Relaxed structures: Ni2In3

Films of Ni2In3 with (11-20) faces were cut to different thicknesses. Each has the bulk's composition, and bare surfaces. The in-plane lattice was held at the bulk's, and all atoms relaxed.

The (11-20) surface of Ni2In3 (P-3m1), 4.4 Å film, relaxed in r2SCAN:
10
Lattice="5.3097 0 0 0 7.5764 0 0 0 15.1753" pbc="T T F"
In 0 3.788 6.207
In 1.889 1.212 6.475
In 3.42 6.364 6.475
Ni 4.599 1.217 6.742
Ni 0.711 6.359 6.742
Ni 0.711 2.571 8.433
Ni 4.599 5.005 8.433
In 3.42 2.576 8.7
In 1.889 5 8.7
In 0 0 8.969

The (11-20) surface of Ni2In3 (P-3m1), 4.4 Å film, relaxed in PBEsol:
10
Lattice="5.2841 0 0 0 7.5354 0 0 0 15.1753" pbc="T T F"
In 0 3.768 6.213
In 1.883 1.21 6.477
In 3.401 6.325 6.477
Ni 4.575 1.206 6.74
Ni 0.709 6.329 6.74
Ni 0.709 2.562 8.435
Ni 4.575 4.974 8.435
In 3.401 2.557 8.699
In 1.883 4.978 8.699
In 0 0 8.962

The (11-20) surface of Ni2In3 (P-3m1), 6.5 Å film, relaxed in r2SCAN:
15
Lattice="5.3097 0 0 0 7.5764 0 0 0 17.3505" pbc="T T F"
In 1.863 1.234 6.387
In 0 3.788 6.365
In 3.447 6.342 6.387
Ni 4.561 1.284 6.63
Ni 0.749 6.292 6.63
In 0 0 8.675
In 3.383 2.528 8.675
Ni 0.71 2.587 8.675
In 1.927 5.048 8.675
Ni 4.599 4.99 8.675
Ni 4.561 1.284 10.72
Ni 0.749 6.292 10.72
In 1.863 1.234 10.964
In 0 3.788 10.985
In 3.447 6.342 10.964

The (11-20) surface of Ni2In3 (P-3m1), 6.5 Å film, relaxed in PBEsol:
15
Lattice="5.2841 0 0 0 7.5354 0 0 0 17.3505" pbc="T T F"
In 1.856 1.231 6.398
In 0 3.768 6.37
In 3.428 6.304 6.398
Ni 4.537 1.273 6.634
Ni 0.747 6.263 6.634
In 0 0 8.675
In 3.365 2.513 8.675
Ni 0.706 2.573 8.675
In 1.919 5.022 8.675
Ni 4.579 4.962 8.675
Ni 4.537 1.273 10.717
Ni 0.747 6.263 10.717
In 1.856 1.231 10.952
In 0 3.768 10.98
In 3.428 6.304 10.952

The (11-20) surface of Ni2In3 (P-3m1), 8.7 Å film, relaxed in r2SCAN:
20
Lattice="5.3097 0 0 0 7.5764 0 0 0 19.5258" pbc="T T F"
In 0 3.788 6.338
In 1.86 1.219 6.368
In 3.449 6.357 6.368
Ni 4.584 1.262 6.628
Ni 0.726 6.315 6.628
In 3.407 2.518 8.623
In 1.903 5.058 8.623
In 0 0 8.727
Ni 0.741 2.548 8.657
Ni 4.568 5.029 8.657
In 0 3.788 10.799
Ni 4.568 1.24 10.869
In 1.903 1.27 10.903
Ni 0.741 6.336 10.869
In 3.407 6.306 10.903
Ni 0.726 2.527 12.897
Ni 4.584 5.05 12.897
In 0 0 13.188
In 3.449 2.569 13.158
In 1.86 5.007 13.158

The (11-20) surface of Ni2In3 (P-3m1), 8.7 Å film, relaxed in PBEsol:
20
Lattice="5.2841 0 0 0 7.5354 0 0 0 19.5258" pbc="T T F"
In 0 3.768 6.348
In 1.856 1.216 6.387
In 3.428 6.319 6.387
Ni 4.561 1.25 6.641
Ni 0.723 6.286 6.641
In 3.389 2.504 8.631
In 1.895 5.032 8.631
In 0 0 8.736
Ni 0.736 2.535 8.654
Ni 4.548 5.001 8.654
In 0 3.768 10.79
Ni 4.548 1.233 10.872
In 1.895 1.264 10.895
Ni 0.736 6.302 10.872
In 3.389 6.271 10.895
Ni 0.723 2.518 12.884
Ni 4.561 5.017 12.884
In 3.428 2.551 13.138
In 1.856 4.984 13.138
In 0 0 13.178
